Relaxed structures: Al2SiO5

In Al2SiO5, one Al atom in 8 (6-fold site) was replaced by Fe or Cu. All runs used one cell of 32 atoms, in which the atoms and the lattice relaxed.

Fe substituting for Al (6-fold site) in Al2SiO5 (Pnma), 1 in 8, spin-polarized, relaxed in HSE06:
32
Lattice="0.0003 5.8002 -0.0075 -0.023 -0.0097 7.5429 7.7519 0.0004 -0.0236" pbc="T T T"
Fe 0 0 0
Al 0 2.9 -0.004
O 3.857 4.336 0.155
O 5.997 2.987 0.942
O 5.953 5.722 0.965
O 0.527 1.516 1.108
Al 5.044 1.461 1.076
O 0.72 4.281 1.078
Si 5.082 4.343 1.149
Si 1.229 4.333 2.633
O 4.344 1.445 2.676
Al 1.198 1.452 2.723
O 4.538 4.344 2.694
O 2.116 5.708 2.83
O 2.131 2.979 2.874
O 7.731 4.35 3.573
Al 3.864 -0.005 3.76
Al 3.865 2.895 3.756
O -0.002 1.44 3.939
O 5.598 2.811 4.638
O 5.613 0.083 4.682
O 3.191 1.447 4.818
O 3.385 4.346 4.836
Al 6.531 4.339 4.789
Si 6.501 1.458 4.879
Si 2.647 1.447 6.363
O 7.01 1.51 6.433
Al 2.685 4.329 6.436
O 7.202 4.275 6.404
O 1.776 0.069 6.547
O 1.732 2.803 6.57
O 3.872 1.455 7.357

Fe substituting for Al (6-fold site) in Al2SiO5 (Pnma), 1 in 8, spin-polarized, relaxed in PBEsol:
32
Lattice="0.0007 5.8201 -0.01 -0.0219 -0.013 7.5576 7.7553 0.0009 -0.0225" pbc="T T T"
Fe 0 0 0
Al 0 2.91 -0.005
O 3.847 4.347 0.171
O 6.017 2.998 0.947
O 5.967 5.742 0.975
O 0.533 1.516 1.111
Al 5.056 1.466 1.072
O 0.734 4.294 1.064
Si 5.091 4.358 1.156
Si 1.234 4.347 2.629
O 4.352 1.45 2.679
Al 1.21 1.454 2.734
O 4.557 4.355 2.714
O 2.132 5.724 2.826
O 2.145 2.989 2.871
O 7.724 4.366 3.565
Al 3.867 -0.006 3.768
Al 3.867 2.904 3.763
O 0.01 1.442 3.961
O 5.602 0.084 4.699
O 5.589 2.819 4.655
O 3.177 1.453 4.811
O 3.382 4.358 4.846
Al 6.524 4.354 4.791
Si 6.5 1.461 4.896
Si 2.643 1.45 6.369
O 7.201 4.292 6.414
O 7 1.514 6.462
Al 2.678 4.342 6.453
O 1.767 0.066 6.55
O 1.717 2.81 6.579
O 3.887 1.461 7.354

Fe substituting for Al (6-fold site) in Al2SiO5 (Pnma), 1 in 8, spin-polarized, relaxed in r2SCAN:
32
Lattice="0.0004 5.8051 -0.0087 -0.0231 -0.0112 7.5438 7.7397 0.0005 -0.0237" pbc="T T T"
Fe 0 0 0
Al 0 2.903 -0.004
O 3.844 4.338 0.164
O 5.995 2.991 0.943
O 5.947 5.726 0.97
O 0.532 1.518 1.111
Al 5.042 1.463 1.073
O 0.727 4.281 1.072
Si 5.076 4.347 1.153
Si 1.229 4.336 2.628
O 4.341 1.446 2.673
Al 1.203 1.452 2.727
O 4.537 4.346 2.7
O 2.119 5.71 2.827
O 2.133 2.982 2.872
O 7.712 4.354 3.563
Al 3.858 -0.005 3.76
Al 3.858 2.897 3.756
O 0.005 1.44 3.948
O 5.584 2.812 4.639
O 5.598 0.084 4.684
O 3.18 1.449 4.812
O 3.376 4.348 4.838
Al 6.514 4.343 4.785
Si 6.488 1.458 4.883
Si 2.641 1.448 6.359
O 6.99 1.513 6.44
Al 2.675 4.332 6.438
O 7.185 4.276 6.4
O 1.77 0.068 6.541
O 1.722 2.803 6.568
O 3.873 1.456 7.348

Cu substituting for Al (6-fold site) in Al2SiO5 (Pnma), 1 in 8, spin-polarized, relaxed in HSE06:
32
Lattice="-0.0026 5.7962 0.0025 -0.0047 0.0031 7.5108 7.6915 -0.0035 -0.0049" pbc="T T T"
Cu 0 0 0
Al -0.001 2.898 0.001
O 3.836 4.343 0.168
O 5.966 2.984 0.959
O 0.733 4.297 1.046
O 5.954 5.717 0.972
O 0.531 1.514 1.099
Al 5.03 1.456 1.069
Si 5.066 4.343 1.155
Si 1.224 4.344 2.608
Al 1.198 1.449 2.712
O 4.336 1.448 2.675
O 4.527 4.349 2.702
O 2.121 2.986 2.845
O 2.116 5.709 2.82
O 7.661 4.353 3.557
Al 3.843 0 3.753
Al 3.842 2.898 3.754
O 0.024 1.443 3.951
O 5.569 0.087 4.688
O 5.563 2.81 4.664
O 3.157 1.447 4.806
O 3.349 4.348 4.833
Al 6.486 4.346 4.797
Si 6.46 1.452 4.9
Si 2.619 1.453 6.353
Al 2.654 4.34 6.439
O 7.153 4.282 6.409
O 1.73 0.079 6.536
O 6.951 1.499 6.463
O 1.718 2.812 6.549
O 3.849 1.453 7.341

Cu substituting for Al (6-fold site) in Al2SiO5 (Pnma), 1 in 8, spin-polarized, relaxed in PBEsol:
32
Lattice="-0.0036 5.8251 0.0034 -0.0041 0.0043 7.521 7.6932 -0.0049 -0.0042" pbc="T T T"
Cu 0 0 0
Al -0.002 2.913 0.002
O 3.827 4.362 0.183
O 5.984 3.002 0.977
O 0.772 4.309 1.022
O 5.968 5.745 0.998
O 0.545 1.531 1.105
Al 5.046 1.465 1.063
Si 5.073 4.363 1.165
Si 1.229 4.367 2.603
Al 1.208 1.455 2.724
O 4.341 1.456 2.674
O 4.539 4.371 2.724
O 2.131 3.003 2.849
O 2.128 5.736 2.82
O 7.642 4.377 3.534
Al 3.845 0 3.758
Al 3.843 2.912 3.76
O 0.043 1.448 3.987
O 5.558 0.089 4.7
O 5.554 2.822 4.671
O 3.146 1.454 4.796
O 3.345 4.369 4.846
Al 6.478 4.369 4.796
Si 6.456 1.458 4.917
Si 2.613 1.461 6.355
O 7.141 4.294 6.415
O 1.718 0.08 6.522
O 6.913 1.515 6.498
O 1.701 2.822 6.543
Al 2.64 4.36 6.457
O 3.858 1.463 7.337

Cu substituting for Al (6-fold site) in Al2SiO5 (Pnma), 1 in 8, spin-polarized, relaxed in r2SCAN:
32
Lattice="-0.0028 5.8036 0.0026 -0.0059 0.0033 7.5119 7.6808 -0.0039 -0.0061" pbc="T T T"
Cu 0 0 0
Al -0.001 2.902 0.001
O 3.825 4.347 0.175
O 5.965 2.99 0.965
O 0.749 4.296 1.038
O 5.948 5.724 0.984
O 0.54 1.522 1.103
Al 5.029 1.459 1.066
Si 5.061 4.347 1.16
Si 1.225 4.35 2.605
Al 1.201 1.451 2.716
O 4.332 1.45 2.671
O 4.524 4.354 2.709
O 2.122 2.991 2.847
O 2.117 5.715 2.819
O 7.64 4.359 3.543
Al 3.837 0 3.753
Al 3.836 2.902 3.754
O 0.032 1.444 3.965
O 5.555 0.088 4.689
O 5.55 2.812 4.662
O 3.148 1.449 4.8
O 3.34 4.353 4.837
Al 6.471 4.352 4.792
Si 6.448 1.453 4.904
Si 2.612 1.456 6.348
Al 2.643 4.344 6.442
O 7.132 4.281 6.405
O 1.724 0.079 6.525
O 6.923 1.507 6.471
O 1.707 2.813 6.543
O 3.847 1.456 7.334
